Relaxed structures: Co3Pd2

The amount of Fe in Co3Pd2 was varied, by putting it in place of one Co atom (site 1 of 4) in cells of 30 and 10 atoms. In each cell the atoms and the lattice relaxed.

Fe substituting for Co (site 1 of 4) in Co3Pd2 (P-6m2), 5.56% Fe, spin-polarized, relaxed in PBEsol:
{"group": "P31m", "cell": {"a": 4.526, "c": 20.836}, "sites": [["Co", "1a", 0, 0, 0.3168], ["Co", "1a", 0, 0, 0.5003], ["Co", "2b", "1/3", "2/3", 0.3169], ["Co", "2b", "1/3", "2/3", 0.4993], ["Co", "2b", "1/3", "2/3", 0.6834], ["Co", "3c", 0, 0.3328, 0.4072], ["Co", "3c", 0, 0.3333, 0.0003], ["Co", "3c", 0, 0.3362, 0.5917], ["Fe", "1a", 0, 0, 0.6832], ["Pd", "1a", 0, 0, 0.1009], ["Pd", "1a", 0, 0, 0.8996], ["Pd", "2b", "1/3", "2/3", 0.1008], ["Pd", "2b", "1/3", "2/3", 0.8997], ["Pd", "3c", 0, 0.3334, 0.2155], ["Pd", "3c", 0, 0.3338, 0.7848]]}

Fe substituting for Co (site 1 of 4) in Co3Pd2 (P-6m2), 16.7% Fe, spin-polarized, relaxed in PBEsol:
10
Lattice="2.616 0 0 -1.308 2.2656 0 0 0 20.9067" pbc="T T T"
Co 1.308 0.755 0.026
Pd 0 1.51 2.114
Pd 1.308 0.755 4.501
Co 0 1.51 6.612
Co 1.308 0.755 8.491
Co 0 1.51 10.429
Co 1.308 0.755 12.319
Fe 0 1.51 14.313
Pd 1.308 0.755 16.439
Pd 0 1.51 18.836
